Relaxed structures: FeZn2

Films of FeZn2 with (001) faces were cut to different thicknesses. Each has the bulk's composition, and bare surfaces. Indices refer to the conventional cell of the ordered crystal (Cmcm). On the hexagonal axes of the simpler crystal in which Fe and Zn aren't told apart, (001) is of the type {0001}. The in-plane lattice was held at the bulk's, and all atoms relaxed.

The (001) surface of FeZn2 (Cmcm), 4.2 Å film, spin-polarized, relaxed in r2SCAN:
6
Lattice="7.1825 0.0038 0 -0.4795 2.5766 0 0 0 15.099" pbc="T T F"
Zn 3.911 0.728 6.272
Zn 1.345 1.583 6.352
Fe 5.952 2.441 6.629
Fe 0.751 0.14 8.47
Zn 5.358 0.997 8.747
Zn 2.792 1.852 8.827

The (001) surface of FeZn2 (Cmcm), 4.2 Å film, spin-polarized, relaxed in PBEsol:
6
Lattice="7.0808 0.0014 0 -0.4736 2.5447 0 0 0 15.099" pbc="T T F"
Zn 3.952 0.736 6.309
Zn 1.296 1.558 6.375
Fe 5.914 2.417 6.658
Fe 0.693 0.129 8.441
Zn 5.311 0.988 8.724
Zn 2.655 1.811 8.79

The (001) surface of FeZn2 (Cmcm), 6.3 Å film, spin-polarized, relaxed in r2SCAN:
9
Lattice="7.1825 0.0038 0 -0.4795 2.5766 0 0 0 17.1979" pbc="T T F"
Zn 3.965 0.738 6.238
Zn 1.319 1.578 6.385
Fe 6.018 2.453 6.576
Fe 0.662 0.123 8.599
Zn 5.324 0.991 8.599
Zn 2.756 1.846 8.599
Fe 6.018 2.453 10.622
Zn 1.319 1.578 10.813
Zn 3.965 0.738 10.96

The (001) surface of FeZn2 (Cmcm), 6.3 Å film, spin-polarized, relaxed in PBEsol:
9
Lattice="7.0808 0.0014 0 -0.4736 2.5447 0 0 0 17.1979" pbc="T T F"
Zn 3.943 0.734 6.256
Zn 1.274 1.553 6.401
Fe 5.938 2.422 6.618
Fe 0.648 0.121 8.599
Zn 5.256 0.978 8.599
Zn 2.684 1.816 8.599
Fe 5.938 2.422 10.58
Zn 1.274 1.553 10.797
Zn 3.943 0.734 10.942

The (001) surface of FeZn2 (Cmcm), 8.4 Å film, spin-polarized, relaxed in r2SCAN:
12
Lattice="7.1825 0.0038 0 -0.4795 2.5766 0 0 0 19.2969" pbc="T T F"
Zn 3.955 0.736 6.254
Zn 1.326 1.58 6.348
Fe 6.036 2.456 6.546
Zn 2.77 1.849 8.527
Fe 0.661 0.123 8.58
Zn 5.363 0.998 8.605
Zn 1.34 1.582 10.692
Fe 6.042 2.457 10.717
Zn 3.933 0.732 10.769
Fe 0.667 0.124 12.751
Zn 5.377 1.001 12.949
Zn 2.748 1.844 13.043

The (001) surface of FeZn2 (Cmcm), 8.4 Å film, spin-polarized, relaxed in PBEsol:
12
Lattice="7.0808 0.0014 0 -0.4736 2.5447 0 0 0 19.2969" pbc="T T F"
Zn 3.975 0.74 6.279
Zn 1.269 1.553 6.377
Fe 5.948 2.423 6.636
Zn 2.71 1.821 8.532
Fe 0.668 0.124 8.574
Zn 5.329 0.992 8.643
Zn 1.278 1.554 10.654
Fe 5.939 2.422 10.723
Zn 3.897 0.725 10.765
Fe 0.66 0.123 12.661
Zn 5.338 0.993 12.919
Zn 2.632 1.806 13.018

The (001) surface of FeZn2 (Cmcm), 10.5 Å film, spin-polarized, relaxed in r2SCAN:
15
Lattice="7.1825 0.0038 0 -0.4795 2.5766 0 0 0 21.3958" pbc="T T F"
Zn 3.962 0.737 6.254
Zn 1.328 1.58 6.344
Fe 6.032 2.456 6.531
Zn 2.75 1.845 8.537
Fe 0.66 0.123 8.571
Zn 5.374 1 8.584
Zn 3.931 0.732 10.698
Zn 1.282 1.572 10.698
Fe 6.029 2.455 10.698
Fe 0.66 0.123 12.825
Zn 5.374 1 12.812
Zn 2.75 1.845 12.858
Fe 6.032 2.456 14.864
Zn 3.962 0.737 15.142
Zn 1.328 1.58 15.052

The (001) surface of FeZn2 (Cmcm), 10.5 Å film, spin-polarized, relaxed in PBEsol:
15
Lattice="7.0808 0.0014 0 -0.4736 2.5447 0 0 0 21.3958" pbc="T T F"
Zn 3.964 0.738 6.275
Zn 1.264 1.552 6.376
Fe 5.945 2.423 6.617
Zn 2.682 1.816 8.538
Fe 0.654 0.122 8.587
Zn 5.321 0.99 8.617
Zn 3.884 0.723 10.698
Zn 1.237 1.547 10.698
Fe 5.939 2.422 10.698
Fe 0.654 0.122 12.809
Zn 5.321 0.99 12.779
Zn 2.682 1.816 12.858
Fe 5.945 2.423 14.779
Zn 1.264 1.552 15.02
Zn 3.964 0.738 15.12
